Crystal record: Ca2YO3 (P-3m1)

Ca2YO3 was modelled from Ca2YS3 (P-3m1) by replacing S by O.

We optimised the atoms and lattice with plane-wave r2SCAN in our DFT code, keeping the symmetry. We then ran RPA@r2SCAN (VASP) on the result. For comparison we relaxed it with the hybrid HSE06 (our DFT code) and PBEsol (our DFT code).

Computing times, on virtual CPUs of a shared AMD EPYC server
Method | k-points | One run
r2SCAN (our DFT code) | 13×13×5 | 35 s on 1 CPU
PBEsol (our DFT code) | 13×13×5 | 22 s on 1 CPU
TM (VASP) | 13×13×5 | not given
r2SCAN+D3(BJ)-ATM (our DFT code) | 13×13×5 | 52 s on 1 CPU
HSE06 (our DFT code) | 11×11×4 | 32 s on 4 CPUs
HISS (our DFT code) | 11×11×4 | 32 s on 4 CPUs
RPA@r2SCAN (VASP) | n/a | not given
One run is the wall time to compute the 6-atom cell from scratch, at fixed geometry with those k-points, plus any analysis of its bands, orbitals and charges, which differs between methods. The RPA's time for a cell covers about twenty starts of its program, on the primitive cell and several k-meshes, which count as one run.

The RPA's numerical error is about 5 meV per atom in a crystal with a clear gap and 15 in one without, or at times three times that, so it doesn't resolve smaller differences. HSE06 tends to make a metal's bands too wide and its moments too large, so a GGA is often nearer to measurement. The density of states is a broadened average over interpolated bands, and can be 20% or more from the value at the Fermi level itself.

{"space_group": "P-3m1 (No. 164)", "abc_angstrom": [3.372, 3.372, 8.36], "angles": [90, 90, 120], "sites": [["O", "1b", 0, 0, 0.5], ["O", "2d", 0.6667, 0.3333, 0.1655], ["Ca", "2d", 0.3333, 0.6667, 0.3355], ["Y", "1a", 0, 0, 0]]}

Property | r2SCAN | HSE06 | PBEsol | RPA@r2SCAN
Formation energy (eV/atom) | −3.144 | −2.923 | −3.009 | −3.110
Volume per atom (Å³) | 13.72 | 13.69 | 13.44 | n/a
Bulk modulus (GPa) | 131 | 130 | 131 | n/a
Density of states at E_F (states/eV per atom) | 0.17 | 0.15 | 0.17 | n/a
Shear modulus (GPa) | 88 | 88 | 88 | n/a
Debye temperature from elasticity (K) | 619 | 617 | 617 | n/a
Highest phonon at Γ (cm⁻¹) | n/a | 453 | 442 | n/a

It has no band gap in r2SCAN, and the states at the Fermi level are mainly Y d. It has none in HSE06 or HISS either.

At 0 K, PBEsol finds no imaginary vibration at the zone centre.